Relaxed structures: AgF2

Sheets with different numbers of (001) layers were taken from layered AgF2, stacked as in the bulk. Each sheet stands free in vacuum, and its atoms and in-plane lattice relaxed.

AgF2 (Pbca), relaxed in PBE+D3(BJ) (VASP):
{"group": "Pbca", "cell": {"a": 5.247, "b": 5.666, "c": 5.777}, "sites": [["Ag", "4a", 0, 0, 0], ["F", "8c", 0.1829, 0.1922, 0.3791]]}

A sheet of AgF2 (Pbca), 1 layer, relaxed in PBE+D3(BJ) (VASP):
6
Lattice="3.9013 0 0 0 5.9827 0 0 0 14.4102" pbc="T T F"
F 2.408 1.162 6.275
F 3.444 4.154 6.275
Ag 0 0 7.205
Ag 1.951 2.991 7.205
F 0.457 1.829 8.135
F 1.493 4.82 8.135

A sheet of AgF2 (Pbca), 2 layers, relaxed in PBE+D3(BJ) (VASP):
12
Lattice="4.9567 0 0 0 5.7851 0 0 0 17.255" pbc="T T F"
F 3.357 1.153 6.351
F 4.078 4.045 6.351
Ag 4.904 0.004 7.137
Ag 2.531 2.897 7.137
F 0.912 1.736 7.806
F 1.566 4.629 7.806
F 3.391 1.736 9.449
F 4.044 4.629 9.449
Ag 2.426 0.004 10.118
Ag 0.053 2.897 10.118
F 0.878 1.153 10.904
F 1.6 4.045 10.904
